Relaxed structures: La2CoAg

Films of La2CoAg were cut with (010) or (110) faces. Each has the bulk's composition, and bare surfaces. Indices refer to the conventional cell of the ordered crystal (P21/m). The in-plane lattice was held at the bulk's, and all atoms relaxed.

The (010) surface of La2CoAg (P21/m), 11.1 Å film, relaxed in r2SCAN:
20
Lattice="8.079 0.0586 0 -2.0277 5.4762 0 0 0 21.8728" pbc="T T F"
La 4.117 4.872 6.024
Ag 3.586 1.617 6.26
La 0.36 2.64 6.278
Co 6.032 5.211 6.917
Ag 2.527 3.315 8.464
Co -0.405 1.254 8.623
La 5.744 2.706 8.571
La 2.116 0.128 8.68
Ag 3.621 1.966 10.936
La 0.52 2.843 10.936
La 4.151 5.236 10.936
Co -1.623 5.359 10.936
La 2.116 0.128 13.193
Co -0.405 1.254 13.25
La 5.744 2.706 13.302
Ag 2.527 3.315 13.409
Co 6.032 5.211 14.956
Ag 3.586 1.617 15.613
La 0.36 2.64 15.595
La 4.117 4.872 15.849

The (010) surface of La2CoAg (P21/m), 11.1 Å film, relaxed in PBEsol:
20
Lattice="8.0519 -0.0002 0 -2.0603 5.4068 0 0 0 21.8728" pbc="T T F"
La 3.979 4.917 6.333
Ag 3.54 1.667 6.454
La 0.352 2.471 6.499
Co 6.109 4.998 6.949
Ag 2.483 3.319 8.594
Co 7.539 1.093 8.678
La 5.634 2.829 8.702
La 2.195 0.113 8.819
Ag 3.597 2.053 10.936
La 0.438 2.618 10.936
Co -1.439 4.803 10.936
La 4.066 5.299 10.936
La 2.195 0.113 13.054
Co 7.539 1.093 13.194
La 5.634 2.829 13.171
Ag 2.483 3.319 13.279
Co 6.109 4.998 14.924
Ag 3.54 1.667 15.419
La 0.352 2.471 15.374
La 3.979 4.917 15.54

The (010) surface of La2CoAg (P21/m), 11.1 Å film, relaxed in r2SCAN+rVV10:
20
Lattice="8.0466 0.0405 0 -2.0314 5.4183 0 0 0 21.8728" pbc="T T F"
La 4.093 4.81 6.045
Ag 3.552 1.561 6.293
La 0.362 2.638 6.284
Co 6.026 5.151 6.919
Ag 2.513 3.28 8.48
Co -0.41 1.238 8.645
La 5.71 2.667 8.59
La 2.114 0.112 8.701
Ag 3.591 1.92 10.936
La 0.508 2.821 10.936
La 4.096 5.168 10.936
Co -1.636 5.273 10.936
La 2.114 0.112 13.171
Co -0.41 1.238 13.228
La 5.71 2.667 13.283
Ag 2.513 3.28 13.393
Co 6.026 5.151 14.954
Ag 3.552 1.561 15.58
La 0.362 2.638 15.589
La 4.093 4.81 15.828

The (110) surface of La2CoAg (P21/m), 10.3 Å film, relaxed in r2SCAN:
24
Lattice="8.079 0.0453 0 -2.0277 7.1433 0 0 0 22.4665" pbc="T T F"
Ag 2.553 5.432 6.408
La 6.346 0.956 6.853
La 5.863 4.623 7.085
La 1.646 2.968 8.115
Co -0.019 0.269 8.191
Co 7.093 3.271 8.541
La 0.355 6.507 8.783
Ag 3.634 5.946 9.032
Ag 4.615 2.08 9.22
La 7.558 1.29 10.727
Co 0.275 4.412 10.654
La 6.004 4.695 10.717
La 2.612 3.131 11.739
La 2.138 6.869 11.75
Co -0.212 7.107 11.813
Ag 5.555 2.341 13.247
Ag 4.509 5.618 13.435
La -0.292 5.012 13.684
Co 3.077 1.15 13.925
Co 2.11 4.107 14.275
La 0.445 1.407 14.352
La 2.28 6.941 15.381
La 3.824 3.465 15.613
Ag 5.59 6.132 16.059

The (110) surface of La2CoAg (P21/m), 10.3 Å film, relaxed in PBEsol:
24
Lattice="8.0519 -0.0002 0 -2.0603 6.9928 0 0 0 22.4665" pbc="T T F"
Ag 2.506 5.322 6.498
La 6.3 0.952 6.929
La 5.755 4.546 7.142
La 1.597 2.888 8.184
Co -0.026 0.191 8.285
Co 7.054 3.139 8.628
La 0.333 6.351 8.84
Ag 3.56 5.816 9.08
Ag 4.587 1.988 9.268
Co 0.314 4.291 10.675
La 5.93 4.588 10.71
La 7.508 1.236 10.771
La 2.604 3.029 11.696
La 2.122 6.67 11.757
Co -0.314 6.967 11.792
Ag 5.525 2.277 13.199
Ag 4.491 5.442 13.387
La -0.333 4.907 13.627
Co 3.058 1.126 13.839
Co 2.086 4.074 14.182
La 0.463 1.377 14.282
La 2.297 6.712 15.324
La 3.812 3.313 15.538
Ag 5.545 5.936 15.969

The (110) surface of La2CoAg (P21/m), 10.3 Å film, relaxed in r2SCAN+rVV10:
24
Lattice="8.0466 0.0313 0 -2.0315 7.0736 0 0 0 22.4665" pbc="T T F"
Ag 2.517 5.394 6.436
La 6.335 0.951 6.845
La 5.82 4.568 7.11
La 1.645 2.924 8.115
Co -0.032 0.257 8.22
Co 7.111 3.2 8.589
La 0.344 6.442 8.796
Ag 3.606 5.898 9.044
Ag 4.618 2.021 9.229
Co 0.28 4.356 10.678
La 5.958 4.63 10.721
La 7.533 1.24 10.778
La 2.589 3.118 11.688
La 2.133 6.803 11.746
Co -0.237 7.045 11.789
Ag 5.504 2.338 13.238
Ag 4.484 5.534 13.423
La -0.301 4.959 13.67
Co 3.01 1.159 13.878
Co 2.107 4.07 14.247
La 0.43 1.403 14.351
La 2.27 6.864 15.356
La 3.787 3.407 15.622
Ag 5.574 6.038 16.03
